Relaxed structures: BaCrP2O7

In BaCrP2O7, one Cr atom in 4 was replaced by Ga or Au. All runs used one cell of 44 atoms, in which the atoms and the lattice relaxed.

Ga substituting for Cr in BaCrP2O7 (P-1), 1 in 4, spin-polarized, relaxed in HSE06:
44
Lattice="4.8237 -7.3909 -0.0489 -5.3101 -1.8508 -7.3268 0.6536 5.7005 -7.455" pbc="T T T"
P -1.26 -1.934 -14.045
O -1.04 -2.971 -13.006
O -1.863 1.637 -12.674
P -3.193 2.375 -12.707
O -4.398 1.441 -12.529
O -3.23 3.513 -11.726
Ba 1.346 -1.054 -11.637
Ba -1.071 -4.195 -10.621
O -1.365 -1.432 -10.504
O -0.251 0.685 -9.718
O -0.701 -6.841 -9.581
P -1.405 -0.294 -9.514
O -2.761 0.404 -9.538
O 1.356 -2.395 -9.325
O -2.463 -4.082 -8.176
O 2.924 -4.04 -8.217
P 1.563 -3.341 -8.198
O 4.022 -0.829 -8.154
Cr 0.721 -6.765 -8.105
O 0.405 -4.36 -8.089
O -1.25 -0.945 -8.051
Ga 1.349 0.744 -8.129
O 1.06 2.801 -8.052
O 1.504 -2.515 -6.811
O -0.747 -6.629 -6.679
Cr -1.095 -4.2 -6.668
O -4.012 -2.72 -6.742
Cr -0.549 3.144 -6.664
P -1.373 -0.224 -6.61
O -2.763 0.409 -6.566
O 2.724 0.672 -6.597
O -0.282 0.861 -6.578
O -1.145 -1.28 -5.585
O 2.884 -3.972 -5.285
P 1.58 -3.184 -5.349
O 0.354 -4.098 -5.22
O 1.557 -2.076 -4.334
Ba 1.268 0.652 -4.193
O 3.339 -6.952 -3.179
Ba -1.208 -2.391 -3.193
P 3.342 -5.847 -2.156
O 2.081 -4.986 -2.236
O 0.988 -0.83 -1.887
P 1.423 -1.714 -0.776

Ga substituting for Cr in BaCrP2O7 (P-1), 1 in 4, spin-polarized, relaxed in r2SCAN:
44
Lattice="4.8082 -7.2974 -0.0415 -5.3071 -1.8292 -7.3225 0.6482 5.6337 -7.4468" pbc="T T T"
P -1.276 -1.93 -14.036
O -1.063 -2.979 -13.003
P -3.199 2.355 -12.679
O -1.881 1.588 -12.645
O -4.421 1.434 -12.509
O -3.225 3.487 -11.688
Ba 1.327 -1.025 -11.637
Ba -1.082 -4.154 -10.588
O -1.383 -1.408 -10.528
O -0.227 0.677 -9.708
O -0.694 -6.764 -9.576
P -1.406 -0.282 -9.52
O -2.746 0.455 -9.541
O 1.334 -2.33 -9.3
O -2.465 -4.032 -8.16
O 2.908 -3.986 -8.199
P 1.546 -3.281 -8.175
O 3.991 -0.843 -8.159
Cr 0.714 -6.691 -8.099
O 0.388 -4.304 -8.062
O -1.268 -0.962 -8.066
Ga 1.34 0.722 -8.119
O 1.045 2.776 -8.034
O 1.496 -2.455 -6.78
O -0.749 -6.563 -6.679
Cr -1.11 -4.142 -6.651
O -4.002 -2.655 -6.719
Cr -0.557 3.121 -6.656
P -1.376 -0.242 -6.616
O -2.76 0.409 -6.568
O 2.713 0.674 -6.588
O -0.275 0.839 -6.588
O -1.153 -1.307 -5.596
O 2.856 -3.961 -5.267
P 1.565 -3.144 -5.323
O 0.323 -4.045 -5.198
O 1.553 -2.048 -4.294
Ba 1.262 0.663 -4.198
O 3.317 -6.871 -3.199
Ba -1.202 -2.365 -3.171
P 3.329 -5.774 -2.163
O 2.083 -4.885 -2.239
O 0.987 -0.777 -1.872
P 1.419 -1.671 -0.764

Au substituting for Cr in BaCrP2O7 (P-1), 1 in 4, spin-polarized, relaxed in HSE06:
44
Lattice="4.7538 -7.1489 0.0139 -5.3328 -1.7952 -7.3321 0.7839 5.6715 -7.5913" pbc="T T T"
O -1.076 -2.837 -13.234
O -1.756 1.608 -12.753
P -3.061 2.39 -12.684
Ba 1.369 -1.021 -11.706
O -3.111 3.339 -11.521
Ba -1.154 -4.059 -10.652
O -1.426 -1.321 -10.515
O -0.107 0.661 -9.78
O -0.675 -6.61 -9.6
P -1.349 -0.208 -9.498
O -2.618 0.654 -9.507
O 1.032 -2.433 -9.32
O -3.952 -1.471 -8.632
O 4.028 -0.697 -8.412
O 1.002 3.8 -8.374
O 2.906 -3.824 -8.296
Au 1.375 0.836 -8.285
Cr 0.686 -6.638 -8.169
P 1.472 -3.333 -8.226
O 0.455 -4.529 -8.051
O -2.571 -3.561 -8.126
O -1.174 -0.812 -8.047
P -3.881 -2.804 -7.901
P 4.099 -0.01 -6.968
Cr -0.413 3.273 -6.88
O -0.781 -6.546 -6.797
O 1.32 -2.502 -6.848
O 2.829 0.825 -6.797
Cr -1.158 -4.072 -6.663
O -2.882 0.382 -6.66
P -1.452 -0.197 -6.565
O -3.92 -2.352 -6.377
O -0.478 0.917 -6.292
O -1.344 -1.371 -5.65
O 2.901 -3.785 -5.389
P 1.54 -3.125 -5.376
O 1.033 3.285 -5.395
O 0.343 -4.08 -5.201
O 1.484 -2 -4.363
Ba 1.393 0.727 -4.412
Ba -1.147 -2.473 -3.173
O -1.027 0.152 -3.175
O 2.224 -5.037 -2.767
P 3.441 -5.782 -2.319

Au substituting for Cr in BaCrP2O7 (P-1), 1 in 4, spin-polarized, relaxed in PBEsol:
44
Lattice="4.6535 -7.0668 0.0089 -5.2798 -1.8194 -7.2539 0.8318 5.6442 -7.5256" pbc="T T T"
O -1.038 -2.754 -13.041
O -1.644 1.57 -12.641
P -2.968 2.341 -12.562
Ba 1.322 -1.02 -11.634
O -3.03 3.272 -11.371
Ba -1.112 -4.032 -10.552
O -1.39 -1.337 -10.454
O -0.066 0.651 -9.72
O -0.746 -6.554 -9.54
P -1.32 -0.222 -9.425
O -2.594 0.652 -9.447
O 1.046 -2.366 -9.261
O -3.911 -1.484 -8.599
O 3.964 -0.656 -8.323
O 1.021 3.787 -8.312
O 2.9 -3.816 -8.228
P 1.469 -3.276 -8.157
Au 1.333 0.906 -8.196
Cr 0.618 -6.574 -8.108
O 0.412 -4.459 -7.979
O -2.524 -3.577 -8.048
O -1.139 -0.843 -7.973
P -3.844 -2.81 -7.833
P 4.04 0.071 -6.886
O 1.339 -2.424 -6.779
Cr -0.325 3.159 -6.842
O -0.847 -6.426 -6.742
O 2.743 0.887 -6.699
Cr -1.125 -4.024 -6.604
O -2.87 0.353 -6.583
P -1.432 -0.232 -6.479
O -3.89 -2.331 -6.306
O -0.461 0.892 -6.176
O -1.326 -1.435 -5.581
O 1.073 3.24 -5.364
O 2.932 -3.756 -5.342
P 1.556 -3.095 -5.313
O 0.347 -4.059 -5.163
O 1.497 -1.983 -4.269
Ba 1.374 0.727 -4.31
O -1.06 0.124 -3.159
Ba -1.121 -2.484 -3.137
O 2.076 -4.968 -2.763
P 3.306 -5.711 -2.314

Au substituting for Cr in BaCrP2O7 (P-1), 1 in 4, spin-polarized, relaxed in r2SCAN:
44
Lattice="4.7272 -7.0867 0.0237 -5.3321 -1.7889 -7.3104 0.7881 5.6384 -7.5687" pbc="T T T"
O -1.757 1.581 -12.707
P -3.062 2.368 -12.64
Ba 1.367 -1.001 -11.674
O -3.116 3.308 -11.468
Ba -1.172 -4.04 -10.609
O -1.422 -1.32 -10.502
O -0.089 0.648 -9.757
O -0.688 -6.562 -9.585
P -1.341 -0.212 -9.478
O -2.604 0.666 -9.494
O 1.034 -2.36 -9.283
O -3.949 -1.468 -8.632
O 3.992 -0.668 -8.389
O 2.89 -3.792 -8.265
O 0.99 3.783 -8.349
P 1.462 -3.274 -8.193
Au 1.357 0.855 -8.232
Cr 0.667 -6.576 -8.142
O -2.578 -3.56 -8.099
O 0.429 -4.466 -8.025
O -1.175 -0.828 -8.028
P -3.885 -2.793 -7.879
P 4.077 0.006 -6.933
Cr -0.403 3.222 -6.868
O -0.802 -6.49 -6.766
O 1.32 -2.447 -6.808
O 2.811 0.85 -6.744
Cr -1.165 -4.034 -6.639
O -2.879 0.376 -6.637
P -1.451 -0.215 -6.538
O -3.921 -2.327 -6.354
O -0.476 0.898 -6.253
O 4.236 -1.041 -5.878
O -1.35 -1.404 -5.635
O 2.885 -3.784 -5.367
O 1.026 3.258 -5.383
P 1.532 -3.103 -5.342
O 0.324 -4.051 -5.183
Ba 1.39 0.728 -4.366
O 1.482 -1.988 -4.314
O -1.113 0.176 -3.201
Ba -1.154 -2.467 -3.149
O 2.197 -4.889 -2.737
P 3.388 -5.694 -2.316
